Relaxed structures: Ag5Cu3

A uniaxial stress strained Ag5Cu3 along [110]. Positive strain is tensile. The atoms and the rest of the lattice relaxed, so that the only stress is the imposed one.

Ag5Cu3 (P4/mmm), relaxed in r2SCAN+D4:
{"group": "P4/mmm", "cell": {"a": 2.858, "c": 14.605}, "sites": [["Ag", "1b", 0, 0, 0.5], ["Ag", "2g", 0, 0, 0.2152], ["Ag", "2h", 0.5, 0.5, 0.3577], ["Cu", "1a", 0, 0, 0], ["Cu", "2h", 0.5, 0.5, 0.0948]]}

Ag5Cu3 (P4/mmm), relaxed in HSE06:
{"group": "P4/mmm", "cell": {"a": 2.911, "c": 14.744}, "sites": [["Ag", "1b", 0, 0, 0.5], ["Ag", "2g", 0, 0, 0.2162], ["Ag", "2h", 0.5, 0.5, 0.3581], ["Cu", "1a", 0, 0, 0], ["Cu", "2h", 0.5, 0.5, 0.0956]]}

Ag5Cu3 (P4/mmm), -1.5% uniaxial strain along [110], relaxed in r2SCAN:
{"group": "Cmmm", "cell": {"a": 4.001, "b": 4.051, "c": 14.876}, "sites": [["Ag", "2d", 0, 0, 0.5], ["Ag", "4k", 0, 0, 0.2158], ["Ag", "4l", 0, 0.5, 0.3581], ["Cu", "2a", 0, 0, 0], ["Cu", "4l", 0, 0.5, 0.0951]]}

Ag5Cu3 (P4/mmm), -1.5% uniaxial strain along [110], relaxed in PBEsol:
{"group": "Cmmm", "cell": {"a": 3.945, "b": 4.01, "c": 14.799}, "sites": [["Ag", "2d", 0, 0, 0.5], ["Ag", "4k", 0, 0, 0.218], ["Ag", "4l", 0, 0.5, 0.3591], ["Cu", "2a", 0, 0, 0], ["Cu", "4l", 0, 0.5, 0.0971]]}

Ag5Cu3 (P4/mmm), -1.5% uniaxial strain along [110], relaxed in r2SCAN+D4:
{"group": "Cmmm", "cell": {"a": 3.981, "b": 4.033, "c": 14.818}, "sites": [["Ag", "2d", 0, 0, 0.5], ["Ag", "4k", 0, 0, 0.2159], ["Ag", "4l", 0, 0.5, 0.3581], ["Cu", "2a", 0, 0, 0], ["Cu", "4l", 0, 0.5, 0.0953]]}

Ag5Cu3 (P4/mmm), -1.5% uniaxial strain along [110], relaxed in HSE06:
{"group": "Cmmm", "cell": {"a": 4.054, "b": 4.115, "c": 14.915}, "sites": [["Ag", "2d", 0, 0, 0.5], ["Ag", "4k", 0, 0, 0.2169], ["Ag", "4l", 0, 0.5, 0.3585], ["Cu", "2a", 0, 0, 0], ["Cu", "4l", 0, 0.5, 0.0962]]}

Ag5Cu3 (P4/mmm), -0.75% uniaxial strain along [110], relaxed in r2SCAN:
{"group": "Cmmm", "cell": {"a": 4.031, "b": 4.052, "c": 14.779}, "sites": [["Ag", "2d", 0, 0, 0.5], ["Ag", "4k", 0, 0, 0.2154], ["Ag", "4l", 0, 0.5, 0.3579], ["Cu", "2a", 0, 0, 0], ["Cu", "4l", 0, 0.5, 0.0949]]}

Ag5Cu3 (P4/mmm), -0.75% uniaxial strain along [110], relaxed in PBEsol:
{"group": "Cmmm", "cell": {"a": 3.975, "b": 4.007, "c": 14.718}, "sites": [["Ag", "2d", 0, 0, 0.5], ["Ag", "4k", 0, 0, 0.2177], ["Ag", "4l", 0, 0.5, 0.359], ["Cu", "2a", 0, 0, 0], ["Cu", "4l", 0, 0.5, 0.0969]]}

Ag5Cu3 (P4/mmm), -0.75% uniaxial strain along [110], relaxed in r2SCAN+D4:
{"group": "Cmmm", "cell": {"a": 4.012, "b": 4.033, "c": 14.728}, "sites": [["Ag", "2d", 0, 0, 0.5], ["Ag", "4k", 0, 0, 0.2157], ["Ag", "4l", 0, 0.5, 0.3579], ["Cu", "2a", 0, 0, 0], ["Cu", "4l", 0, 0.5, 0.0951]]}

Ag5Cu3 (P4/mmm), -0.75% uniaxial strain along [110], relaxed in HSE06:
{"group": "Cmmm", "cell": {"a": 4.085, "b": 4.116, "c": 14.827}, "sites": [["Ag", "2d", 0, 0, 0.5], ["Ag", "4k", 0, 0, 0.2165], ["Ag", "4l", 0, 0.5, 0.3583], ["Cu", "2a", 0, 0, 0], ["Cu", "4l", 0, 0.5, 0.0958]]}

Ag5Cu3 (P4/mmm), +0.75% uniaxial strain along [110], relaxed in r2SCAN:
{"group": "Cmmm", "cell": {"a": 4.062, "b": 4.092, "c": 14.566}, "sites": [["Ag", "2d", 0, 0, 0.5], ["Ag", "4k", 0, 0, 0.2147], ["Ag", "4l", 0, 0.5, 0.3575], ["Cu", "2a", 0, 0, 0], ["Cu", "4l", 0, 0.5, 0.0944]]}

Ag5Cu3 (P4/mmm), +0.75% uniaxial strain along [110], relaxed in PBEsol:
{"group": "Cmmm", "cell": {"a": 4.009, "b": 4.035, "c": 14.534}, "sites": [["Ag", "2d", 0, 0, 0.5], ["Ag", "4k", 0, 0, 0.2172], ["Ag", "4l", 0, 0.5, 0.3587], ["Cu", "2a", 0, 0, 0], ["Cu", "4l", 0, 0.5, 0.0965]]}

Ag5Cu3 (P4/mmm), +0.75% uniaxial strain along [110], relaxed in r2SCAN+D4:
{"group": "Cmmm", "cell": {"a": 4.044, "b": 4.072, "c": 14.508}, "sites": [["Ag", "2d", 0, 0, 0.5], ["Ag", "4k", 0, 0, 0.2149], ["Ag", "4l", 0, 0.5, 0.3575], ["Cu", "2a", 0, 0, 0], ["Cu", "4l", 0, 0.5, 0.0946]]}

Ag5Cu3 (P4/mmm), +0.75% uniaxial strain along [110], relaxed in HSE06:
{"group": "Cmmm", "cell": {"a": 4.115, "b": 4.146, "c": 14.673}, "sites": [["Ag", "2d", 0, 0, 0.5], ["Ag", "4k", 0, 0, 0.2161], ["Ag", "4l", 0, 0.5, 0.3581], ["Cu", "2a", 0, 0, 0], ["Cu", "4l", 0, 0.5, 0.0955]]}

Ag5Cu3 (P4/mmm), +1.5% uniaxial strain along [110], relaxed in r2SCAN:
{"group": "Cmmm", "cell": {"a": 4.059, "b": 4.122, "c": 14.495}, "sites": [["Ag", "2d", 0, 0, 0.5], ["Ag", "4k", 0, 0, 0.2146], ["Ag", "4l", 0, 0.5, 0.3574], ["Cu", "2a", 0, 0, 0], ["Cu", "4l", 0, 0.5, 0.0943]]}

Ag5Cu3 (P4/mmm), +1.5% uniaxial strain along [110], relaxed in PBEsol:
{"group": "Cmmm", "cell": {"a": 4.017, "b": 4.065, "c": 14.414}, "sites": [["Ag", "2d", 0, 0, 0.5], ["Ag", "4k", 0, 0, 0.2168], ["Ag", "4l", 0, 0.5, 0.3585], ["Cu", "2a", 0, 0, 0], ["Cu", "4l", 0, 0.5, 0.0962]]}

Ag5Cu3 (P4/mmm), +1.5% uniaxial strain along [110], relaxed in r2SCAN+D4:
{"group": "Cmmm", "cell": {"a": 4.04, "b": 4.103, "c": 14.439}, "sites": [["Ag", "2d", 0, 0, 0.5], ["Ag", "4k", 0, 0, 0.2148], ["Ag", "4l", 0, 0.5, 0.3574], ["Cu", "2a", 0, 0, 0], ["Cu", "4l", 0, 0.5, 0.0944]]}

Ag5Cu3 (P4/mmm), +1.5% uniaxial strain along [110], relaxed in HSE06:
{"group": "Cmmm", "cell": {"a": 4.117, "b": 4.177, "c": 14.588}, "sites": [["Ag", "2d", 0, 0, 0.5], ["Ag", "4k", 0, 0, 0.216], ["Ag", "4l", 0, 0.5, 0.3581], ["Cu", "2a", 0, 0, 0], ["Cu", "4l", 0, 0.5, 0.0955]]}

Ag5Cu3 (P4/mmm), +1.5% uniaxial strain along [110], other dimensions held, relaxed in r2SCAN:
{"group": "Cmmm", "cell": {"a": 4.061, "b": 4.122, "c": 14.654}, "sites": [["Ag", "2d", 0, 0, 0.5], ["Ag", "4k", 0, 0, 0.2144], ["Ag", "4l", 0, 0.5, 0.3573], ["Cu", "2a", 0, 0, 0], ["Cu", "4l", 0, 0.5, 0.0941]]}

Ag5Cu3 (P4/mmm), +1.5% uniaxial strain along [110], other dimensions held, relaxed in PBEsol:
{"group": "Cmmm", "cell": {"a": 4.005, "b": 4.065, "c": 14.638}, "sites": [["Ag", "2d", 0, 0, 0.5], ["Ag", "4k", 0, 0, 0.2169], ["Ag", "4l", 0, 0.5, 0.3586], ["Cu", "2a", 0, 0, 0], ["Cu", "4l", 0, 0.5, 0.0963]]}

Ag5Cu3 (P4/mmm), +1.5% uniaxial strain along [110], other dimensions held, relaxed in r2SCAN+D4:
{"group": "Cmmm", "cell": {"a": 4.042, "b": 4.103, "c": 14.602}, "sites": [["Ag", "2d", 0, 0, 0.5], ["Ag", "4k", 0, 0, 0.2146], ["Ag", "4l", 0, 0.5, 0.3574], ["Cu", "2a", 0, 0, 0], ["Cu", "4l", 0, 0.5, 0.0943]]}

Ag5Cu3 (P4/mmm), +1.5% uniaxial strain along [110], other dimensions held, relaxed in HSE06:
{"group": "Cmmm", "cell": {"a": 4.116, "b": 4.177, "c": 14.75}, "sites": [["Ag", "2d", 0, 0, 0.5], ["Ag", "4k", 0, 0, 0.2158], ["Ag", "4l", 0, 0.5, 0.358], ["Cu", "2a", 0, 0, 0], ["Cu", "4l", 0, 0.5, 0.0952]]}
